ZnGaAsO (Pca21)

ZnGaAsO was derived from ZnGaNO (Pca21) by replacing N by As.

r2SCAN: meta-GGA DFT (our DFT code), gave the structure
HSE06: hybrid DFT (our DFT code), relaxed for itself
PBEsol: plane-wave DFT (our DFT code), relaxed for itself
SevenNet-l3i5: machine-learned potential, relaxed for itself

Computing times, on virtual CPUs of a shared Intel Xeon server
Method | k-points | One run
r2SCAN (our DFT code) | 4×4×4 | 2.8 min on 2 CPUs
PBEsol (our DFT code) | 4×4×4 | 3.1 min on 1 CPU
r2SCAN+rVV10 (our DFT code) | 4×4×4 | 2.5 min on 12 CPUs
DD-PBE0 (our DFT code) | 2×2×2 | 3.8 min on 1 CPU
HSE06 (our DFT code) | 3×3×3 | 4.8 min on 2 CPUs
SevenNet-l3i5 | n/a | 2 s on 1 CPU
One run is the wall time to compute the 16-atom cell from scratch, at fixed geometry with those k-points, plus any analysis of its bands, orbitals and charges, which differs between methods. One run of DD-PBE0 (our DFT code) leaves out the run for its permittivity. Semilocal runs correct the energies, forces and stresses of HSE06 (our DFT code) for a coarse k-mesh, and a single run's time leaves them out.

The HSE06 k-mesh is coarse, which can put its gap about 0.05 eV off.

The crystal is orthorhombic, Pca21 (No. 29), with a = 6.186 Å, b = 7.163 Å, c = 5.974 Å. Its sites are As 4a (0.075, 0.649, 0.365); O 4a (0.088, 0.104, 0.390); Zn 4a (0.112, 0.096, 0.043); Ga 4a (0.452, 0.661, 0.465). Zn has 1 As at 2.41 and 3 O at 2.07 to 2.10 Å; Ga has 3 As at 2.40 to 2.42 and 1 O at 1.93 Å.

At 0 K, r2SCAN finds no imaginary vibration at the zone centre.

Property | r2SCAN | HSE06 | PBEsol | SevenNet-l3i5
Band gap (eV) | 0.70 | 1.09 | 0.21 | n/a
Formation energy (eV/atom) | −0.908 | −0.864 | −0.778 | −0.695
Volume per atom (Å³) | 16.55 | 16.72 | 16.40 | 17.34
Bulk modulus (GPa) | n/a | 89 | 89 | 72
Harmonic-mean electron mass (m_e) | 0.104 | 0.124 | n/a | n/a
Harmonic-mean hole mass (m_e) | 1.16 | 1.07 | n/a | n/a
Shear modulus (GPa) | n/a | 43 | 38 | 24
Debye temperature from elasticity (K) | n/a | 358 | 340 | 275
Highest TO phonon at Γ (cm⁻¹) | 486 | 494 | 470 | 401

In r2SCAN the gap is indirect; the conduction edge is mainly Zn s, As s and Ga s. AK13 in the program VASP disagrees on the harmonic-mean hole mass, giving 1.49 m_e.